Relaxed structures: La3In

Biaxial strain was applied to La3In in the (10-10) plane. Positive strain is tensile. The atoms and the rest of the lattice relaxed, so that the only stress is the imposed one.

La3In (P63/mmc), relaxed in PBEsol (VASP):
{"group": "P6_3/mmc", "cell": {"a": 7.155, "c": 5.559}, "sites": [["In", "2d", "1/3", "2/3", 0.75], ["La", "6h", 0.1793, 0.3585, 0.25]]}

La3In (P63/mmc), -1.2% biaxial strain in the (10-10) plane, relaxed in PBEsol (VASP):
{"group": "Cmcm", "cell": {"a": 7.069, "b": 12.531, "c": 5.492}, "sites": [["In", "4c", 0, 0.332, 0.25], ["La", "4c", 0, 0.181, 0.75], ["La", "8g", 0.2299, 0.4138, 0.75]]}

La3In (P63/mmc), -2.4% biaxial strain in the (10-10) plane, relaxed in PBEsol (VASP):
{"group": "Cmcm", "cell": {"a": 6.983, "b": 12.689, "c": 5.426}, "sites": [["In", "4c", 0, 0.331, 0.25], ["La", "4c", 0, 0.1827, 0.75], ["La", "8g", 0.2289, 0.4173, 0.75]]}

La3In (P63/mmc), -3.6% biaxial strain in the (10-10) plane, relaxed in PBEsol (VASP):
{"group": "Cmcm", "cell": {"a": 6.897, "b": 12.879, "c": 5.359}, "sites": [["In", "4c", 0, 0.3306, 0.25], ["La", "4c", 0, 0.1846, 0.75], ["La", "8g", 0.2284, 0.421, 0.75]]}

La3In (P63/mmc), -3.6% biaxial strain in the (10-10) plane, other dimensions held, relaxed in PBEsol (VASP):
{"group": "Cmcm", "cell": {"a": 6.897, "b": 12.393, "c": 5.359}, "sites": [["In", "4c", 0, 0.3311, 0.25], ["La", "4c", 0, 0.181, 0.75], ["La", "8g", 0.2311, 0.4158, 0.75]]}
